Relaxed structures: Sc2TiMnSi2

One point defect at a time was put into Sc2TiMnSi2: Mn interstitial; H interstitial. The perfect cell has 24 atoms. Its lattice was held, and the atoms relaxed.

A neutral Mn interstitial in Sc2TiMnSi2 (P-4m2), 24-atom cell, spin-polarized, relaxed in PBEsol (our DFT code) (doubtful):
{"group": "I-4m2", "cell": {"a": 7.446, "c": 14.046}, "sites": [["Mn", "2c", 0, 0.5, 0.25], ["Mn", "8g", 0.2404, 0.2404, 0.5], ["Sc", "8i", 0, 0.218, 0.1685], ["Sc", "8i", 0, 0.2495, 0.6752], ["Si", "8i", 0, 0.2537, 0.3688], ["Si", "8i", 0, 0.2641, 0.8851], ["Ti", "2a", 0, 0, 0], ["Ti", "2b", 0, 0, 0.5], ["Ti", "4f", 0, 0.5, 0.0101]]}

A neutral Mn interstitial in Sc2TiMnSi2 (P-4m2), 24-atom cell, spin-polarized, relaxed in r2SCAN (VASP) (doubtful):
{"group": "I-4m2", "cell": {"a": 7.704, "c": 14.097}, "sites": [["Mn", "2c", 0, 0.5, 0.25], ["Mn", "8g", 0.2458, 0.2458, 0.5], ["Sc", "8i", 0, 0.2161, 0.167], ["Sc", "8i", 0, 0.2513, 0.6739], ["Si", "8i", 0, 0.2513, 0.3698], ["Si", "8i", 0, 0.2616, 0.8808], ["Ti", "2a", 0, 0, 0], ["Ti", "2b", 0, 0, 0.5], ["Ti", "4f", 0, 0.5, 0.0099]]}

A neutral H interstitial in Sc2TiMnSi2 (P-4m2), 24-atom cell, spin-polarized, relaxed in PBEsol (our DFT code):
{"group": "I-4m2", "cell": {"a": 7.446, "c": 14.046}, "sites": [["H", "2c", 0, 0.5, 0.25], ["Mn", "2a", 0, 0, 0], ["Mn", "2b", 0, 0, 0.5], ["Mn", "4f", 0, 0.5, 0.5009], ["Sc", "8i", 0, 0.2509, 0.8254], ["Sc", "8i", 0, 0.2554, 0.3232], ["Si", "8i", 0, 0.2439, 0.1192], ["Si", "8i", 0, 0.2472, 0.6242], ["Ti", "8g", 0.2463, 0.2463, 0.5]]}

A neutral H interstitial in Sc2TiMnSi2 (P-4m2), 24-atom cell, spin-polarized, relaxed in r2SCAN (VASP) (doubtful):
{"group": "I-4m2", "cell": {"a": 7.704, "c": 14.097}, "sites": [["H", "2c", 0, 0.5, 0.25], ["Mn", "2a", 0, 0, 0], ["Mn", "2b", 0, 0, 0.5], ["Mn", "4f", 0, 0.5, 0.5017], ["Sc", "8i", 0, 0.2495, 0.8274], ["Sc", "8i", 0, 0.2583, 0.3245], ["Si", "8i", 0, 0.2436, 0.1206], ["Si", "8i", 0, 0.2474, 0.6264], ["Ti", "8g", 0.2467, 0.2467, 0.5]]}
